Orthorhombic HfTi2Pt from first principles

This crystal was derived from Ti3Pt (Pm-3n) by replacing 33.3% of the Ti by V in an ordered pattern, then replacing V by Hf.

How was it computed?
r2SCAN: meta-GGA DFT (our DFT code), gave the structure
HSE06: hybrid DFT (our DFT code), relaxed for itself
PBEsol: plane-wave DFT (our DFT code), relaxed for itself
MACE-MPA-0: machine-learned potential, relaxed for itself

Computing times, on virtual CPUs of a shared AMD EPYC server
Method | k-points | One run
r2SCAN (our DFT code) | 8×8×8 | 2.3 min on 1 CPU
r2SCAN (VASP) | 8×8×8 | not given
PBEsol (our DFT code) | 8×8×8 | 2.2 min on 1 CPU
OFR2 (VASP) | 8×8×8 | not given
r2SCAN+rVV10 (our DFT code) | 8×8×8 | 92 s on 1 CPU
HSE06 (our DFT code) | 7×7×7 | 99 s on 8 CPUs
MACE-MPA-0 | n/a | under 1 s on 1 CPU
One run is the wall time to compute the 8-atom cell from scratch, at fixed geometry with those k-points, plus any analysis of its bands, orbitals and charges, which differs between methods.

HSE06 tends to make a metal's bands too wide and its moments too large, so a GGA is often nearer to measurement. The density of states is a broadened average over interpolated bands, and can be 20% or more from the value at the Fermi level itself.

Where are the atoms?
The crystal is orthorhombic (Ama2). Its primitive cell in POSCAR format:
HfTi2Pt
1.0
5.1737 -0.0097 0
-0.0097 5.1737 0
0 0 5.1067
Hf Ti Pt
2 4 2
Direct
0.2476 0.0053 0.5
0.5053 0.7476 0
0.7499 0.006 0.5
0.506 0.2499 0
0.9955 0.4955 0.75
0.9955 0.4955 0.25
0.0003 0.9999 0
0.4999 0.5003 0.5

What does the calculation predict?
Formation energy (eV/atom): r2SCAN gives −0.634, HSE06 gives −0.624, PBEsol gives −0.618, MACE-MPA-0 gives −0.582
Volume per atom (Å³): r2SCAN gives 17.09, HSE06 gives 17.06, PBEsol gives 16.68, MACE-MPA-0 gives 17.21
Bulk modulus (GPa): MACE-MPA-0 gives 163
Density of states at E_F (states/eV per atom): r2SCAN gives 1.16, HSE06 gives 0.86, PBEsol gives 1.21

It has no band gap in r2SCAN. It has none in HSE06 either.

What is known of its stability?
At 0 K, MACE-MPA-0 finds no imaginary vibration in a supercell of 64 atoms.